Tetragonal Ta2Te5 from first principles

This crystal was built from Nb2S5 (I4/mmm; itself made from Ta2O5 by substitution) by replacing Nb by Ta, then replacing S by Te.

How was it computed?
We optimised the atoms and lattice with plane-wave PBE in VASP, keeping the symmetry. For comparison we relaxed it with the machine-learned potential MACE-MPA-0 and LDA (GPAW).

Computing times, on virtual CPUs of a shared server
Method | k-points | One run
PBE (VASP) | 8×8×8 | not given
LDA (GPAW) | 8×8×8 | 2.4 min on 4 CPUs
r2SCAN (VASP) | 8×8×8 | not given
MACE-MPA-0 | n/a | under 1 s on 1 CPU
One run is the wall time to compute the 7-atom cell from scratch, at fixed geometry with those k-points, plus any analysis of its bands, orbitals and charges, which differs between methods.

A machine-learned potential finds that this structure, once disturbed, distorts and gains at least 176 meV per atom. The density of states is a broadened average over interpolated bands, and can be 20% or more from the value at the Fermi level itself.

Where are the atoms?
The crystal is tetragonal (I4/mmm). Its primitive cell in POSCAR format:
Ta2Te5
1.0
-3.6981 3.6981 6.4494
3.6981 -3.6981 6.4494
3.6981 3.6981 -6.4494
Te Ta
5 2
Direct
0 0 0
0.5 0 0
0 0.5 0
0 0 0.5
0.5 0.5 0.5
0.2011 0.2011 0
0.7989 0.7989 0

What does the calculation predict?
Method | Formation energy (eV/atom) | Volume per atom (Å³) | Density of states at E_F (states/eV per atom) | Highest phonon at Γ (cm⁻¹)
PBE | 0.192 | 50.40 | 0.66 | n/a
MACE-MPA-0 | 0.164 | 50.60 | n/a | 214
LDA | 0.305 | 47.19 | 0.63 | n/a

It has no band gap in PBE, and the states at the Fermi level are mainly Ta d and Te p.

What is known of its stability?
At 0 K, local-orbital PBEsol in the program CP2K finds it unstable, with imaginary vibration at the zone centre (down to 27i cm⁻¹). In PBE it is unstable against its elements.